Relaxed structures: Zn5SeTe4

Biaxial strain was applied to Zn5SeTe4 in the (001) plane. Positive strain is tensile. The atoms and the rest of the lattice relaxed, so that the only stress is the imposed one.

Zn5SeTe4 (Imm2), +0.75% biaxial strain in the (001) plane, relaxed in r2SCAN (VASP):
{"group": "Imm2", "cell": {"a": 4.296, "b": 21.475, "c": 5.96}, "sites": [["Se", "2b", 0, 0.5, 0.2496], ["Te", "4d", 0, 0.097, 0.251], ["Te", "4d", 0, 0.3027, 0.2498], ["Zn", "2a", 0, 0, 0.5255], ["Zn", "4d", 0, 0.2001, 0.494], ["Zn", "4d", 0, 0.4065, 0.4926]]}

Zn5SeTe4 (Imm2), +0.75% biaxial strain in the (001) plane, relaxed in PBEsol (GPAW):
{"group": "Imm2", "cell": {"a": 4.259, "b": 21.281, "c": 5.904}, "sites": [["Se", "2b", 0, 0.5, 0.2489], ["Te", "4d", 0, 0.0971, 0.2511], ["Te", "4d", 0, 0.3028, 0.2497], ["Zn", "2a", 0, 0, 0.525], ["Zn", "4d", 0, 0.2004, 0.4938], ["Zn", "4d", 0, 0.4066, 0.4934]]}

Zn5SeTe4 (Imm2), +1.5% biaxial strain in the (001) plane, relaxed in r2SCAN (VASP):
{"group": "Imm2", "cell": {"a": 4.328, "b": 21.635, "c": 5.908}, "sites": [["Se", "2b", 0, 0.5, 0.2492], ["Te", "4d", 0, 0.0971, 0.251], ["Te", "4d", 0, 0.3027, 0.25], ["Zn", "2a", 0, 0, 0.525], ["Zn", "4d", 0, 0.2002, 0.4943], ["Zn", "4d", 0, 0.4067, 0.4926]]}

Zn5SeTe4 (Imm2), +1.5% biaxial strain in the (001) plane, relaxed in PBEsol (GPAW):
{"group": "Imm2", "cell": {"a": 4.291, "b": 21.44, "c": 5.851}, "sites": [["Se", "2b", 0, 0.5, 0.2487], ["Te", "4d", 0, 0.0972, 0.2511], ["Te", "4d", 0, 0.3028, 0.2499], ["Zn", "2a", 0, 0, 0.5248], ["Zn", "4d", 0, 0.2003, 0.4939], ["Zn", "4d", 0, 0.4066, 0.4933]]}

Zn5SeTe4 (Imm2), +2.25% biaxial strain in the (001) plane, relaxed in r2SCAN (VASP):
{"group": "Imm2", "cell": {"a": 4.36, "b": 21.795, "c": 5.855}, "sites": [["Se", "2b", 0, 0.5, 0.2488], ["Te", "4d", 0, 0.0971, 0.251], ["Te", "4d", 0, 0.3027, 0.2501], ["Zn", "2a", 0, 0, 0.5247], ["Zn", "4d", 0, 0.2003, 0.4944], ["Zn", "4d", 0, 0.4068, 0.4928]]}

Zn5SeTe4 (Imm2), +2.25% biaxial strain in the (001) plane, relaxed in PBEsol (GPAW):
{"group": "Imm2", "cell": {"a": 4.323, "b": 21.598, "c": 5.798}, "sites": [["Se", "2b", 0, 0.5, 0.2485], ["Te", "4d", 0, 0.0972, 0.251], ["Te", "4d", 0, 0.3028, 0.2501], ["Zn", "2a", 0, 0, 0.5247], ["Zn", "4d", 0, 0.2003, 0.4941], ["Zn", "4d", 0, 0.4066, 0.4932]]}

Zn5SeTe4 (Imm2), +2.25% biaxial strain in the (001) plane, other dimensions held, relaxed in r2SCAN (VASP):
{"group": "Imm2", "cell": {"a": 4.36, "b": 21.795, "c": 6.011}, "sites": [["Se", "2b", 0, 0.5, 0.2496], ["Te", "4d", 0, 0.0972, 0.251], ["Te", "4d", 0, 0.3027, 0.2499], ["Zn", "2a", 0, 0, 0.523], ["Zn", "4d", 0, 0.2004, 0.4949], ["Zn", "4d", 0, 0.4068, 0.493]]}

Zn5SeTe4 (Imm2), +2.25% biaxial strain in the (001) plane, other dimensions held, relaxed in PBEsol (GPAW):
{"group": "Imm2", "cell": {"a": 4.323, "b": 21.598, "c": 5.955}, "sites": [["Se", "2b", 0, 0.5, 0.2495], ["Te", "4d", 0, 0.0972, 0.2509], ["Te", "4d", 0, 0.3026, 0.2497], ["Zn", "2a", 0, 0, 0.5237], ["Zn", "4d", 0, 0.2003, 0.4945], ["Zn", "4d", 0, 0.4065, 0.4933]]}
